Relaxed structures: Si5C3Ge2

Shear strain was applied to Si5C3Ge2 between [0001] and [1-100]. The strain is the decrease of the right angle between them, in hundredths of a radian. Indices refer to the conventional cell of the ordered crystal (R3m). Only the atoms relaxed in the strained cells.

Si5C3Ge2 (R3m), relaxed in PBEsol (VASP):
{"group": "R3m", "cell": {"a": 3.245, "c": 44.484}, "sites": [["C", "3a", 0, 0, 0.4058], ["C", "3a", 0, 0, 0.5997], ["C", "3a", 0, 0, 0.7948], ["Ge", "3a", 0, 0, 0.0061], ["Ge", "3a", 0, 0, 0.2007], ["Si", "3a", 0, 0, 0.0601], ["Si", "3a", 0, 0, 0.2544], ["Si", "3a", 0, 0, 0.4487], ["Si", "3a", 0, 0, 0.6424], ["Si", "3a", 0, 0, 0.8373]]}

Si5C3Ge2 (R3m), +1.12% shear strain between [0001] and [1-100], relaxed in PBEsol (VASP):
{"group": "Cm", "cell": {"a": 5.621, "b": 3.245, "c": 14.925, "beta": 96.57}, "sites": [["C", "2a", 0.0913, 0.5, 0.7826], ["C", "2a", 0.2061, 0, 0.6156], ["C", "2a", 0.3991, 0, 0.201], ["Ge", "2a", 0.304, 0.5, 0.398], ["Ge", "2a", 0.496, 0.5, 0.9817], ["Si", "2a", 0.0513, 0.5, 0.6538], ["Si", "2a", 0.1652, 0, 0.4882], ["Si", "2a", 0.2433, 0.5, 0.2367], ["Si", "2a", 0.3576, 0, 0.0727], ["Si", "2a", 0.436, 0.5, 0.8197]]}

Si5C3Ge2 (R3m), +2.25% shear strain between [0001] and [1-100], relaxed in PBEsol (VASP):
{"group": "Cm", "cell": {"a": 5.621, "b": 3.245, "c": 14.905, "beta": 95.93}, "sites": [["C", "2a", 0.0884, 0.5, 0.7827], ["C", "2a", 0.2072, 0, 0.6156], ["C", "2a", 0.3973, 0, 0.201], ["Ge", "2a", 0.3092, 0.5, 0.3979], ["Ge", "2a", 0.4981, 0.5, 0.9816], ["Si", "2a", 0.0514, 0.5, 0.6539], ["Si", "2a", 0.1682, 0, 0.4882], ["Si", "2a", 0.2406, 0.5, 0.2367], ["Si", "2a", 0.3575, 0, 0.0727], ["Si", "2a", 0.4321, 0.5, 0.8198]]}

Si5C3Ge2 (R3m), +3.38% shear strain between [0001] and [1-100], relaxed in PBEsol (VASP):
{"group": "Cm", "cell": {"a": 5.621, "b": 3.245, "c": 14.885, "beta": 95.29}, "sites": [["C", "2a", 0.0852, 0.5, 0.7827], ["C", "2a", 0.2081, 0, 0.6155], ["C", "2a", 0.3955, 0, 0.2009], ["Ge", "2a", 0.3156, 0.5, 0.3978], ["Ge", "2a", 0.4995, 0.5, 0.9816], ["Si", "2a", 0.0513, 0.5, 0.6539], ["Si", "2a", 0.1722, 0, 0.4882], ["Si", "2a", 0.2378, 0.5, 0.2369], ["Si", "2a", 0.3567, 0, 0.0726], ["Si", "2a", 0.4279, 0.5, 0.8199]]}
